Relaxed structures: CdSn2ZnO4

In CdSn2ZnO4 at 3 GPa, every Cd atom was replaced by Mg, Cu or Ge. Each began in the structure of CdSn2ZnO4, and the atoms and the lattice relaxed at 3 GPa within its symmetry.

CdSn2ZnO4 (Imm2), at 3 GPa, relaxed in r2SCAN+rVV10 (VASP):
{"group": "Imm2", "cell": {"a": 5.384, "b": 5.571, "c": 8.123}, "sites": [["Cd", "2b", 0, 0.5, 0.6382], ["O", "8e", 0.2447, 0.2642, 0.2611], ["Sn", "2a", 0, 0, 0.8874], ["Sn", "2b", 0, 0.5, 0.1228], ["Zn", "2a", 0, 0, 0.307]]}

MgSn2ZnO4 (Imm2), at 3 GPa, relaxed in r2SCAN+rVV10 (VASP):
{"group": "Imm2", "cell": {"a": 5.405, "b": 5.511, "c": 8.177}, "sites": [["Mg", "2b", 0, 0.5, 0.7131], ["O", "8e", 0.2498, 0.2415, 0.7485], ["Sn", "2a", 0, 0, 0.8828], ["Sn", "2b", 0, 0.5, 0.1178], ["Zn", "2a", 0, 0, 0.2922]]}

MgSn2ZnO4 (Imm2), at 3 GPa, relaxed in rev-vdW-DF2 (VASP):
{"group": "Imm2", "cell": {"a": 5.455, "b": 5.556, "c": 8.217}, "sites": [["Mg", "2b", 0, 0.5, 0.7099], ["O", "8e", 0.2498, 0.2434, 0.7483], ["Sn", "2a", 0, 0, 0.884], ["Sn", "2b", 0, 0.5, 0.117], ["Zn", "2a", 0, 0, 0.296]]}

CuSn2ZnO4 (Imm2), at 3 GPa, spin-polarized, relaxed in r2SCAN+rVV10 (VASP):
{"group": "Imm2", "cell": {"a": 5.34, "b": 5.438, "c": 8.349}, "sites": [["Cu", "2b", 0, 0.5, 0.7124], ["O", "8e", 0.2476, 0.2429, 0.7478], ["Sn", "2a", 0, 0, 0.8842], ["Sn", "2b", 0, 0.5, 0.1133], ["Zn", "2a", 0, 0, 0.299]]}

CuSn2ZnO4 (Imm2), at 3 GPa, spin-polarized, relaxed in rev-vdW-DF2 (VASP):
{"group": "Imm2", "cell": {"a": 5.379, "b": 5.476, "c": 8.43}, "sites": [["Cu", "2b", 0, 0.5, 0.7099], ["O", "8e", 0.2475, 0.2446, 0.7475], ["Sn", "2a", 0, 0, 0.8856], ["Sn", "2b", 0, 0.5, 0.1118], ["Zn", "2a", 0, 0, 0.3029]]}

GeSn2ZnO4 (Imm2), at 3 GPa, relaxed in r2SCAN+rVV10 (VASP):
{"group": "Imm2", "cell": {"a": 5.227, "b": 5.228, "c": 8.67}, "sites": [["Ge", "2b", 0, 0.5, 0.6451], ["O", "8e", 0.2415, 0.2524, 0.7529], ["Sn", "2a", 0, 0, 0.8909], ["Sn", "2b", 0, 0.5, 0.1221], ["Zn", "2a", 0, 0, 0.3303]]}

GeSn2ZnO4 (Imm2), at 3 GPa, relaxed in rev-vdW-DF2 (VASP):
{"group": "Imm2", "cell": {"a": 5.302, "b": 5.309, "c": 8.712}, "sites": [["Ge", "2b", 0, 0.5, 0.6443], ["O", "8e", 0.242, 0.2527, 0.7538], ["Sn", "2a", 0, 0, 0.8913], ["Sn", "2b", 0, 0.5, 0.1222], ["Zn", "2a", 0, 0, 0.3268]]}
